Computed properties of Sc2SiGeO7 (Imma)

Sc2SiGeO7 was modelled from Sc2Si2O7 (Fd-3m) by replacing 50% of the Si by Ge in an ordered pattern.

Method
The geometry is from r2SCAN (VASP, 520 eV cutoff) under symmetry constraints. Single-point runs followed with the hybrid HSE06 (VASP). Values from PBEsol (VASP) follow a separate relaxation.

Computing times, on virtual CPUs of a shared Intel Xeon server
Method | k-points | One run
r2SCAN (VASP) | 4×4×4 | 3.5 min on 4 CPUs
PBEsol (VASP) | 4×4×4 | 5.2 min on 1 CPU
LAK (VASP) | 4×4×4 | 11 min on 2 CPUs
OFR2 (VASP) | 4×4×4 | 5.3 min on 2 CPUs
r2SCAN0 (VASP) | 2×2×2 | 7.3 min on 12 CPUs
HSE06 (VASP) | 2×2×2 | 6.5 min on 12 CPUs
One run is the wall time to compute the 22-atom cell from scratch, at fixed geometry with those k-points, plus any analysis of its bands, orbitals and charges, which differs between methods.

A machine-learned potential finds that this structure, once disturbed, distorts and gains at least 7 meV per atom. Optical values are for the mean permittivity over polarisations, from direct transitions, broadened by 0.1 eV or more, and lack excitons, local fields and phonons. They have a k-mesh of their own (6×6×6), which can leave them a few per cent off. For HSE06 they come from the transitions of r2SCAN, all moved by the difference between the direct gaps, which can jump by a few tenths of an eV where that gap changes its k-point or its bands. The onset of absorption is not the band gap. In tests on known crystals, it was typically 23% too low in PBEsol and 8% too low in r2SCAN, but 9% too high with the hybrid HSE06.

Structure
data_Sc2SiGeO7
_symmetry_space_group_name_H-M 'Imma'
_symmetry_Int_Tables_number 74
_cell_length_a 6.673
_cell_length_b 6.709
_cell_length_c 9.469
_cell_angle_alpha 90
_cell_angle_beta 90
_cell_angle_gamma 90
loop_
_atom_site_label
_atom_site_fract_x
_atom_site_fract_y
_atom_site_fract_z
O1 0 0.25 0.3769
O2 0.2098 0.554 0.1259
O3 0 0.25 0.088
O4 0 0.25 0.684
Si1 0.25 0.25 0.75
Ge1 0 0 0
Sc1 0.25 0.25 0.25
Sc2 0 0 0.5

Stability
At 0 K, the machine-learned potential SevenNet-l3i5 finds it unstable, with imaginary vibration at the zone centre (down to 92i cm⁻¹).

Properties
Band gap (eV): r2SCAN gives 4.05, HSE06 gives 5.40, PBEsol gives 3.57
Formation energy (eV/atom): r2SCAN gives −3.112, PBEsol gives −2.962
Volume per atom (Å³): r2SCAN gives 9.64, PBEsol gives 9.60
Onset of strong absorption (10 per μm), in eV: r2SCAN gives 5.16, HSE06 gives 6.38, PBEsol gives 4.65

In r2SCAN the gap is indirect; the valence edge is mainly O p; the conduction edge is mainly Sc d.